MoV2Ge (Ama2)

This crystal was modelled from MoCr2Ge (Ama2) by replacing Cr by V.

How was it computed?
The geometry is from r2SCAN (VASP, 500 eV cutoff) under symmetry constraints. Values from PBEsol (GPAW) and the machine-learned potential PET-OMat-S follow a separate relaxation.

Computing times, on virtual CPUs of a shared Intel Xeon server
Method | k-points | One run
r2SCAN (VASP) | 8×8×8 | not given
PBEsol (GPAW) | 8×8×8 | 1.8 min on 6 CPUs
mBEEF (VASP) | 8×8×8 | not given
PET-OMat-S | n/a | under 1 s on 1 CPU
One run is the wall time to compute the 8-atom cell from scratch, at fixed geometry with those k-points, plus any analysis of its bands, orbitals and charges, which differs between methods.

The density of states is a broadened average over interpolated bands, and can be 20% or more from the value at the Fermi level itself.

What does the calculation predict?
Property | Method and value
Formation energy (eV/atom) | r2SCAN gives −0.377, PBEsol gives −0.392, PET-OMat-S gives −0.325
Volume per atom (Å³) | r2SCAN gives 13.86, PBEsol gives 13.65, PET-OMat-S gives 14.06
Bulk modulus (GPa) | PET-OMat-S gives 188
Density of states at E_F (states/eV per atom) | r2SCAN gives 0.56, PBEsol gives 0.69

It has no band gap in r2SCAN, and the states at the Fermi level are mainly V d.

What is known of its stability?
At 0 K, PET-OMat-S finds no imaginary vibration in a supercell of 64 atoms.

Where are the atoms?
data_MoV2Ge
_symmetry_space_group_name_H-M 'Ama2'
_symmetry_Int_Tables_number 40
_cell_length_a 4.781
_cell_length_b 6.802
_cell_length_c 6.821
_cell_angle_alpha 90
_cell_angle_beta 90
_cell_angle_gamma 90
loop_
_atom_site_label
_atom_site_fract_x
_atom_site_fract_y
_atom_site_fract_z
V1 0 0 0.6305
V2 0.25 0.1279 0.2505
Ge1 0.75 0.2406 0.3781
Mo1 0.75 0.1249 0.0012